Relaxed structures: W2MoGeSi5

One point defect at a time was put into W2MoGeSi5: Si vacancy (next to 1 Ge, 1 Mo, 4 Si and 4 W); Si vacancy (next to 1 Mo, 5 Si and 4 W); Ge-on-Si antisite (next to 1 Mo, 5 Si and 4 W). The perfect cell has 27 atoms. Its lattice was held, and the atoms relaxed.

A neutral Si vacancy (next to 1 Ge, 1 Mo, 4 Si and 4 W) in W2MoGeSi5 (Cm), 27-atom cell, relaxed in r2SCAN:
26
Lattice="-7.8701 0 0.0019 -3.9334 0 -6.849 3.9351 -6.8471 -0.0009" pbc="T T T"
Si -6.556 -4.618 -6.846
Si -1.315 -4.57 -6.812
W -3.914 -4.497 -6.838
W -7.85 -2.35 -6.837
Si -5.25 -2.277 -6.811
Si -10.492 -2.23 -6.845
W -4.044 0 -6.843
Si -5.218 -4.625 -4.647
Si -2.633 -4.565 -4.556
Mo -0.012 -4.551 -4.569
Si -6.568 -2.282 -4.555
Mo -3.947 -2.297 -4.568
Si -9.153 -2.222 -4.646
Si -10.495 0 -4.635
Si -5.25 0 -4.593
Mo -7.85 0 -4.514
W -3.898 0 -2.36
Ge -6.541 -4.559 -2.294
W -3.924 -4.561 -2.291
W -7.859 -2.286 -2.29
Ge -2.606 -2.288 -2.295
Si -9.181 0 -2.293
Si -1.284 -4.616 -2.227
Si -5.219 -2.232 -2.226
Ge -6.52 0 -2.202
Si -2.762 0 -0.005

A neutral Si vacancy (next to 1 Ge, 1 Mo, 4 Si and 4 W) in W2MoGeSi5 (Cm), 27-atom cell, relaxed in PBEsol:
26
Lattice="-7.8768 0 0.002 -3.9367 0 -6.8238 3.9384 -6.8238 -0.001" pbc="T T T"
Si -6.554 -4.621 -6.82
Si -1.32 -4.553 -6.789
W -3.919 -4.482 -6.813
W -7.857 -2.342 -6.812
Si -5.258 -2.271 -6.788
Si -10.493 -2.203 -6.819
W -4.05 0 -6.816
Si -5.224 -4.602 -4.622
Mo -0.013 -4.536 -4.553
Mo -3.952 -2.288 -4.552
Si -9.163 -2.221 -4.621
Si -10.493 0 -4.637
Si -5.26 0 -4.572
Si -2.633 -4.548 -4.539
Si -6.571 -2.275 -4.538
Mo -7.857 0 -4.496
W -3.901 0 -2.352
Ge -6.546 -4.545 -2.286
W -3.929 -4.544 -2.283
W -7.867 -2.28 -2.282
Ge -2.607 -2.279 -2.287
Si -9.19 0 -2.286
Si -1.286 -4.593 -2.227
Si -5.224 -2.231 -2.226
Ge -6.517 0 -2.172
Si -2.776 0 -0.004

A neutral Si vacancy (next to 1 Mo, 5 Si and 4 W) in W2MoGeSi5 (Cm), 27-atom cell, relaxed in r2SCAN:
26
Lattice="-7.8701 0 0.0019 -3.9334 0 -6.849 3.9351 -6.8471 -0.0009" pbc="T T T"
Si -1.315 -4.634 -6.806
W -3.976 -4.492 -6.834
W -7.911 -2.355 -6.833
Si -5.25 -2.214 -6.805
W -11.723 0 -6.838
Si -9.035 0 -6.826
Si -5.252 0 -4.677
Si -5.237 -4.564 -4.587
Si -2.653 -4.616 -4.608
Mo -0.008 -4.551 -4.565
Si -9.172 -2.283 -4.586
Mo -3.943 -2.296 -4.564
Si -6.588 -2.231 -4.608
Si -10.493 0 -4.572
Mo -7.912 0 -4.513
W -3.964 0 -2.363
W -3.93 -4.555 -2.29
Si -1.308 -4.557 -2.289
W -7.865 -2.292 -2.289
Si -5.243 -2.29 -2.288
Ge -6.537 0 -2.29
Ge 1.307 -4.62 -2.227
Ge -2.628 -2.227 -2.226
Si -1.313 0 -2.237
Si -2.621 -4.57 0.001
Si -6.556 -2.277 0.002

A neutral Si vacancy (next to 1 Mo, 5 Si and 4 W) in W2MoGeSi5 (Cm), 27-atom cell, relaxed in PBEsol:
26
Lattice="-7.8768 0 0.002 -3.9367 0 -6.8238 3.9384 -6.8238 -0.001" pbc="T T T"
Si -6.557 -4.553 -6.822
Si -1.325 -4.636 -6.783
W -3.979 -4.477 -6.809
Si -10.495 -2.271 -6.821
W -7.917 -2.347 -6.808
Si -5.263 -2.188 -6.782
W -11.73 0 -6.812
Si -9.031 0 -6.803
Si -5.269 0 -4.673
Si -2.653 -4.594 -4.586
Si -5.244 -4.548 -4.568
Si -9.182 -2.276 -4.567
Si -6.591 -2.23 -4.585
Si -10.497 0 -4.552
Mo -0.007 -4.537 -4.548
Mo -3.946 -2.287 -4.547
Mo -7.918 0 -4.494
W -3.966 0 -2.353
W -3.932 -4.539 -2.283
Si -1.309 -4.542 -2.282
W -7.87 -2.285 -2.282
Si -5.247 -2.281 -2.281
Ge -6.541 0 -2.283
Ge 1.309 -4.598 -2.227
Ge -2.629 -2.226 -2.226
Si -1.32 0 -2.207

A neutral Ge-on-Si antisite (next to 1 Mo, 5 Si and 4 W) in W2MoGeSi5 (Cm), 27-atom cell, relaxed in r2SCAN:
27
Lattice="-7.8701 0 0.0019 -3.9334 0 -6.849 3.9351 -6.8471 -0.0009" pbc="T T T"
W -3.956 -4.552 -6.832
Si -9.149 -4.54 -6.815
W -7.891 -2.295 -6.831
Si -5.214 -2.307 -6.816
Si -9.178 0 -6.812
W -3.922 0 -6.83
Si -5.225 -4.562 -4.592
Si -2.648 -4.566 -4.563
Mo -0.014 -4.563 -4.58
Si -9.16 -2.285 -4.591
Si -6.583 -2.282 -4.562
Mo -3.949 -2.284 -4.579
Mo -7.893 0 -4.567
Si -5.208 0 -4.57
Si -2.643 0 -4.564
W -3.931 -4.564 -2.286
Si -1.294 -4.563 -2.287
Ge 1.311 -4.566 -2.286
W -7.867 -2.283 -2.285
Si -5.229 -2.284 -2.286
Ge -2.625 -2.281 -2.285
Si -9.152 0 -2.312
Ge -6.557 0 -2.284
W -3.938 0 -2.302
Si -2.644 -4.567 -0.001
Si 1.291 -2.28 -0.002
Ge -2.629 0 -0.001

A neutral Ge-on-Si antisite (next to 1 Mo, 5 Si and 4 W) in W2MoGeSi5 (Cm), 27-atom cell, relaxed in PBEsol:
27
Lattice="-7.8768 0 0.002 -3.9367 0 -6.8238 3.9384 -6.8238 -0.001" pbc="T T T"
Si -9.16 -4.527 -6.791
W -3.959 -4.537 -6.807
W -7.897 -2.287 -6.806
Si -5.222 -2.297 -6.792
Si -9.187 0 -6.789
W -3.925 0 -6.805
Si -5.232 -4.547 -4.573
Mo -0.014 -4.548 -4.562
Si -9.171 -2.277 -4.572
Mo -3.953 -2.276 -4.561
Si -5.217 0 -4.553
Si -2.647 -4.55 -4.546
Si -6.585 -2.274 -4.545
Mo -7.899 0 -4.55
Si -2.642 0 -4.547
Ge 1.313 -4.551 -2.278
W -3.935 -4.549 -2.278
Si -1.297 -4.547 -2.279
W -7.873 -2.275 -2.277
Si -5.235 -2.277 -2.278
Ge -2.625 -2.273 -2.277
Si -9.161 0 -2.302
Ge -6.56 0 -2.277
W -3.941 0 -2.293
Si -2.644 -4.551 0
Si 1.295 -2.273 -0.001
Ge -2.629 0 0
